Relaxed structures: HfWN2

In HfWN2, every W atom was replaced by V or Ta. Each began in the structure of HfWN2, and the atoms and the lattice relaxed within its symmetry.

HfWN2 (P4/mmm), unstable to distortion according to a learned potential, relaxed in PBEsol (GPAW):
{"group": "P4/mmm", "cell": {"a": 3.112, "c": 4.409}, "sites": [["Hf", "1c", 0.5, 0.5, 0], ["N", "1a", 0, 0, 0], ["N", "1d", 0.5, 0.5, 0.5], ["W", "1b", 0, 0, 0.5]]}

HfWN2 (P4/mmm), unstable to distortion according to a learned potential, relaxed in r2SCAN (VASP):
{"group": "P4/mmm", "cell": {"a": 3.125, "c": 4.43}, "sites": [["Hf", "1c", 0.5, 0.5, 0], ["N", "1a", 0, 0, 0], ["N", "1d", 0.5, 0.5, 0.5], ["W", "1b", 0, 0, 0.5]]}

HfVN2 (P4/mmm), spin-polarized, unstable to distortion according to a learned potential, relaxed in PBEsol (GPAW):
{"group": "P4/mmm", "cell": {"a": 3.074, "c": 4.344}, "sites": [["Hf", "1c", 0.5, 0.5, 0], ["N", "1a", 0, 0, 0], ["N", "1d", 0.5, 0.5, 0.5], ["V", "1b", 0, 0, 0.5]]}

HfTaN2 (P4/mmm), held on the lattice of HfWN2, relaxed in PBEsol (GPAW):
{"group": "P4/mmm", "cell": {"a": 3.112, "c": 4.409}, "sites": [["Hf", "1c", 0.5, 0.5, 0], ["N", "1a", 0, 0, 0], ["N", "1d", 0.5, 0.5, 0.5], ["Ta", "1b", 0, 0, 0.5]]}

HfTaN2 (P4/mmm), held on the lattice of HfWN2, relaxed in PBE (VASP):
{"group": "P4/mmm", "cell": {"a": 3.135, "c": 4.442}, "sites": [["Hf", "1c", 0.5, 0.5, 0], ["N", "1a", 0, 0, 0], ["N", "1d", 0.5, 0.5, 0.5], ["Ta", "1b", 0, 0, 0.5]]}

HfTaN2 (P4/mmm), held on the lattice of HfWN2, relaxed in r2SCAN (VASP):
{"group": "P4/mmm", "cell": {"a": 3.125, "c": 4.43}, "sites": [["Hf", "1c", 0.5, 0.5, 0], ["N", "1a", 0, 0, 0], ["N", "1d", 0.5, 0.5, 0.5], ["Ta", "1b", 0, 0, 0.5]]}
